Computed properties of BaNiS2O8 (R-3)

This crystal was modelled from BaNiSe2O8 (R-3) by replacing Se by S.

r2SCAN: meta-GGA DFT (VASP), gave the structure
HSE06: hybrid DFT (VASP), at the r2SCAN geometry
PBEsol: plane-wave DFT (VASP), relaxed for itself

Computing times, on virtual CPUs of a shared Intel Xeon server
Method | k-points | One run
r2SCAN (VASP) | 5×5×5 | not given
PBEsol (VASP) | 5×5×5 | not given
MS0 (VASP) | 5×5×5 | not given
LAK (VASP) | 5×5×5 | not given
PBE0 (VASP) | 3×3×3 | not given
HSE06 (VASP) | 3×3×3 | not given
PBEsol+DMFT (w2dynamics) | 8×8×8 | 16 min on 8 CPUs
One run is the wall time to compute the 12-atom cell from scratch, at fixed geometry with those k-points, plus any analysis of its bands, orbitals and charges, which differs between methods. DMFT's k-points and times are for primitive cells, which can have fewer atoms, and one run covers its bands and all the iterations of its loop.

The formation energy's elemental references include the S8 molecule. Optical values are for the mean permittivity over polarisations, from direct transitions, broadened by 0.1 eV or more, and lack excitons, local fields and phonons. They have a k-mesh of their own (8×8×8), which can leave them a few per cent off. For HSE06 they come from the transitions of r2SCAN, all moved by the difference between the direct gaps, which can jump by a few tenths of an eV where that gap changes its k-point or its bands. The onset of absorption is not the band gap. In tests on known crystals, it was typically 23% too low in PBEsol and 8% too low in r2SCAN, but 9% too high with the hybrid HSE06. Where d or f shells are partly filled, semilocal DFT can put their empty levels several eV too low, or make an insulator a metal, and the spectrum is then far off. The spins were started parallel, and another order may lie lower.

The crystal is trigonal (R-3). Its primitive cell in POSCAR format:
BaNiS2O8
1.0
2.4245 4.1994 0
-2.4245 4.1994 0
0 -2.7996 7.3274
O Ni S Ba
8 1 2 1
Direct
0.6905 0.6905 0.0715
0.3095 0.3095 0.9285
0.4984 0.7572 0.334
0.5016 0.2428 0.666
0.7572 0.0784 0.334
0.2428 0.9216 0.666
0.0784 0.4984 0.334
0.9216 0.5016 0.666
0.5 0.5 0.5
0.7581 0.7581 0.2744
0.2419 0.2419 0.7256
0 0 0

At 0 K, the machine-learned potential SevenNet-0 finds no imaginary vibration in a supercell of 48 atoms.

Property | r2SCAN | HSE06 | PBEsol
Band gap (eV) | 3.29 | 5.85 | 1.57
Formation energy (eV/atom) | −1.965 | n/a | −1.788
Spin moment per atom (μB) | 0.17 | 0.17 | 0.17
Volume per atom (Å³) | 12.43 | n/a | 12.25
Onset of strong absorption (10 per μm), in eV | 4.42 | 6.92 | 3.17

In r2SCAN the valence edge is mainly Ni d; the conduction edge is mainly Ni d. The Bethe-Salpeter method HSE06+BSE in the program VASP has no result, as its attraction between an electron and a hole came out nearly as large as the gap, or larger. Dynamical mean-field theory (PBEsol+DMFT in w2dynamics; U = 8.9 eV and J = 0.93 eV on Ni d; a static U of 8 eV on O p and 3 eV on S p) describes the paramagnet at 600 K. Such results depend on U and J, and a gap is typically 0.6 eV off. The paramagnet is an insulator, whose states are 74% Ni d just below the gap and 91% just above. It has a gap of about 6.5 eV and unscreened d moments of up to 1.9 μB.